Relaxed structures: Pt4Cu5Al

Films of Pt4Cu5Al were cut with (001) or (100) faces. Each has the bulk's composition, and bare surfaces. Indices refer to the conventional cell of the ordered crystal (P-1). The in-plane lattice was held at the bulk's, and all atoms relaxed.

The (001) surface of Pt4Cu5Al (P-1), 11.5 Å film, relaxed in r2SCAN:
20
Lattice="5.2763 0.0178 0 -0.8759 4.3428 0 0 0 23.337" pbc="T T F"
Cu 1.643 2.575 6.608
Pt 4.289 2.752 6.746
Pt 2.972 0.522 7.544
Cu 0.398 0.711 7.567
Cu 0.582 3 8.821
Al 3.185 2.955 8.86
Cu 1.752 0.931 9.873
Pt 4.434 0.984 9.901
Pt 2.049 3.243 11.054
Cu -0.558 3.283 11.103
Cu 3.196 1.226 12.233
Pt 0.589 1.266 12.283
Pt 3.481 3.542 13.436
Cu 0.886 3.578 13.464
Cu 2.056 1.509 14.516
Al 4.729 1.572 14.477
Cu 2.24 3.798 15.77
Pt -0.334 3.986 15.793
Pt 3.625 1.775 16.591
Cu 0.995 1.934 16.729

The (001) surface of Pt4Cu5Al (P-1), 11.5 Å film, relaxed in PBEsol:
20
Lattice="5.2522 -0.0016 0 -0.8878 4.3322 0 0 0 23.337" pbc="T T F"
Cu 1.651 2.543 6.633
Pt 4.285 2.716 6.768
Pt 2.981 0.498 7.556
Cu 0.409 0.699 7.6
Cu 0.579 2.983 8.837
Al 3.169 2.922 8.876
Cu 1.748 0.917 9.881
Pt 4.412 0.958 9.915
Pt 2.026 3.228 11.065
Cu -0.567 3.27 11.108
Cu 3.177 1.215 12.229
Pt 0.583 1.256 12.272
Pt 3.45 3.525 13.422
Cu 0.861 3.567 13.456
Cu 2.03 1.502 14.5
Al 4.693 1.561 14.461
Cu 2.2 3.786 15.737
Pt -0.372 3.987 15.781
Pt 3.577 1.768 16.569
Cu 0.958 1.942 16.704

The (100) surface of Pt4Cu5Al (P-1), 8.4 Å film, relaxed in r2SCAN:
20
Lattice="6.1236 -0.0075 0 -1.2712 5.1209 0 0 0 20.6698" pbc="T T F"
Cu 5.488 0.096 6.572
Pt 4.907 2.675 6.775
Cu 3.031 1.002 7.313
Pt 2.324 3.548 7.435
Al 0.618 1.939 8.215
Cu -0.015 4.532 8.161
Pt 4.918 0.342 8.994
Cu 4.193 2.918 9.162
Pt 2.383 1.151 9.873
Cu 1.775 3.774 9.967
Cu -0.684 4.609 10.703
Pt -0.021 2.111 10.796
Cu 4.293 0.337 11.508
Pt 3.568 2.912 11.676
Al 1.744 1.323 12.454
Cu 1.106 3.851 12.509
Pt 4.891 4.827 13.235
Cu 5.455 2.253 13.357
Pt 3.579 0.579 13.894
Cu 2.998 3.159 14.097

The (100) surface of Pt4Cu5Al (P-1), 8.4 Å film, relaxed in PBEsol:
20
Lattice="6.0877 -0.0043 0 -1.2611 5.0985 0 0 0 20.6698" pbc="T T F"
Cu 5.448 0.145 6.582
Pt 4.865 2.709 6.777
Cu 3.014 1.03 7.324
Pt 2.32 3.569 7.444
Al 0.613 1.951 8.209
Cu -0.015 4.532 8.17
Pt 4.883 0.35 9.005
Cu 4.174 2.915 9.163
Pt 2.371 1.16 9.872
Cu 1.759 3.763 9.971
Cu -0.67 4.585 10.699
Pt -0.021 2.089 10.798
Cu 4.263 0.33 11.507
Pt 3.555 2.895 11.665
Al 1.737 1.298 12.461
Cu 1.104 3.816 12.5
Pt 4.856 4.774 13.226
Cu 5.424 2.215 13.346
Pt 3.573 0.536 13.893
Cu 2.99 3.101 14.088
